Relaxed structures: SrCaAgBi

One point defect at a time was put into SrCaAgBi: Ag-on-Ca antisite; Bi-on-Ca antisite; Bi-on-Sr antisite. The perfect cell has 32 atoms. Its lattice was held, and the atoms relaxed.

SrCaAgBi (F-43m), relaxed in vdW-DF3-opt1 (Quantum ESPRESSO):
{"group": "F-43m", "cell": {"a": 7.73}, "sites": [["Ag", "4d", 0.25, 0.25, 0.75], ["Bi", "4c", 0.25, 0.25, 0.25], ["Ca", "4b", 0, 0, 0.5], ["Sr", "4a", 0, 0, 0]]}

A neutral Ag-on-Ca antisite in SrCaAgBi (F-43m), 32-atom cell, relaxed in r2SCAN (our DFT code):
{"group": "F-43m", "cell": {"a": 15.675}, "sites": [["Ag", "4d", 0.25, 0.25, 0.75], ["Ag", "16e", 0.1244, 0.1244, 0.1244], ["Ag", "16e", 0.1263, 0.1263, 0.6263], ["Bi", "16e", 0.1268, 0.1268, 0.3732], ["Bi", "16e", 0.1271, 0.1271, 0.8729], ["Ca", "4c", 0.25, 0.25, 0.25], ["Ca", "24f", 0, 0, 0.251], ["Sr", "4a", 0, 0, 0], ["Sr", "4b", 0, 0, 0.5], ["Sr", "24g", 0.005, 0.25, 0.75]]}

A neutral Ag-on-Ca antisite in SrCaAgBi (F-43m), 32-atom cell, relaxed in PBEsol (our DFT code):
{"group": "F-43m", "cell": {"a": 15.464}, "sites": [["Ag", "4d", 0.25, 0.25, 0.75], ["Ag", "16e", 0.1246, 0.1246, 0.1246], ["Ag", "16e", 0.1277, 0.1277, 0.6277], ["Bi", "16e", 0.1265, 0.1265, 0.3735], ["Bi", "16e", 0.1283, 0.1283, 0.8717], ["Ca", "4c", 0.25, 0.25, 0.25], ["Ca", "24f", 0, 0, 0.2506], ["Sr", "4a", 0, 0, 0], ["Sr", "4b", 0, 0, 0.5], ["Sr", "24g", 0.0041, 0.25, 0.75]]}

A neutral Ag-on-Ca antisite in SrCaAgBi (F-43m), 32-atom cell, relaxed in vdW-DF3-opt1 (Quantum ESPRESSO):
{"group": "F-43m", "cell": {"a": 15.46}, "sites": [["Ag", "4d", 0.25, 0.25, 0.75], ["Ag", "16e", 0.1246, 0.1246, 0.1246], ["Ag", "16e", 0.1251, 0.1251, 0.6251], ["Bi", "16e", 0.1267, 0.1267, 0.3733], ["Bi", "16e", 0.1274, 0.1274, 0.8726], ["Ca", "4c", 0.25, 0.25, 0.25], ["Ca", "24f", 0, 0, 0.2507], ["Sr", "4a", 0, 0, 0], ["Sr", "4b", 0, 0, 0.5], ["Sr", "24g", 0.0052, 0.25, 0.75]]}

A neutral Bi-on-Ca antisite in SrCaAgBi (F-43m), 32-atom cell, spin-polarized, relaxed in r2SCAN (our DFT code):
{"group": "F-43m", "cell": {"a": 15.675}, "sites": [["Ag", "16e", 0.1246, 0.1246, 0.1246], ["Ag", "16e", 0.1252, 0.1252, 0.6252], ["Bi", "4d", 0.25, 0.25, 0.75], ["Bi", "16e", 0.1213, 0.1213, 0.8787], ["Bi", "16e", 0.127, 0.127, 0.373], ["Ca", "4c", 0.25, 0.25, 0.25], ["Ca", "24f", 0, 0, 0.2504], ["Sr", "4a", 0, 0, 0], ["Sr", "4b", 0, 0, 0.5], ["Sr", "24g", 0.0084, 0.25, 0.75]]}

A neutral Bi-on-Ca antisite in SrCaAgBi (F-43m), 32-atom cell, spin-polarized, relaxed in PBEsol (our DFT code):
{"group": "F-43m", "cell": {"a": 15.464}, "sites": [["Ag", "16e", 0.1241, 0.1241, 0.1241], ["Ag", "16e", 0.1254, 0.1254, 0.6254], ["Bi", "4d", 0.25, 0.25, 0.75], ["Bi", "16e", 0.1227, 0.1227, 0.8773], ["Bi", "16e", 0.1266, 0.1266, 0.3734], ["Ca", "4c", 0.25, 0.25, 0.25], ["Ca", "24f", 0, 0, 0.2505], ["Sr", "4a", 0, 0, 0], ["Sr", "4b", 0, 0, 0.5], ["Sr", "24g", 0.0062, 0.25, 0.75]]}

A neutral Bi-on-Sr antisite in SrCaAgBi (F-43m), 32-atom cell, spin-polarized, relaxed in r2SCAN (our DFT code):
{"group": "F-43m", "cell": {"a": 15.675}, "sites": [["Ag", "16e", 0.1172, 0.1172, 0.1172], ["Ag", "16e", 0.1284, 0.1284, 0.6284], ["Bi", "4a", 0, 0, 0], ["Bi", "16e", 0.1235, 0.1235, 0.3765], ["Bi", "16e", 0.1259, 0.1259, 0.8741], ["Ca", "4c", 0.25, 0.25, 0.25], ["Ca", "4d", 0.25, 0.25, 0.75], ["Ca", "24f", 0, 0, 0.2417], ["Sr", "4b", 0, 0, 0.5], ["Sr", "24g", 0.0018, 0.25, 0.25]]}

A neutral Bi-on-Sr antisite in SrCaAgBi (F-43m), 32-atom cell, spin-polarized, relaxed in PBEsol (our DFT code):
{"group": "F-43m", "cell": {"a": 15.464}, "sites": [["Ag", "16e", 0.1181, 0.1181, 0.1181], ["Ag", "16e", 0.1279, 0.1279, 0.6279], ["Bi", "4a", 0, 0, 0], ["Bi", "16e", 0.1237, 0.1237, 0.3763], ["Bi", "16e", 0.1249, 0.1249, 0.8751], ["Ca", "4c", 0.25, 0.25, 0.25], ["Ca", "4d", 0.25, 0.25, 0.75], ["Ca", "24f", 0, 0, 0.2435], ["Sr", "4b", 0, 0, 0.5], ["Sr", "24g", 0.0015, 0.25, 0.25]]}
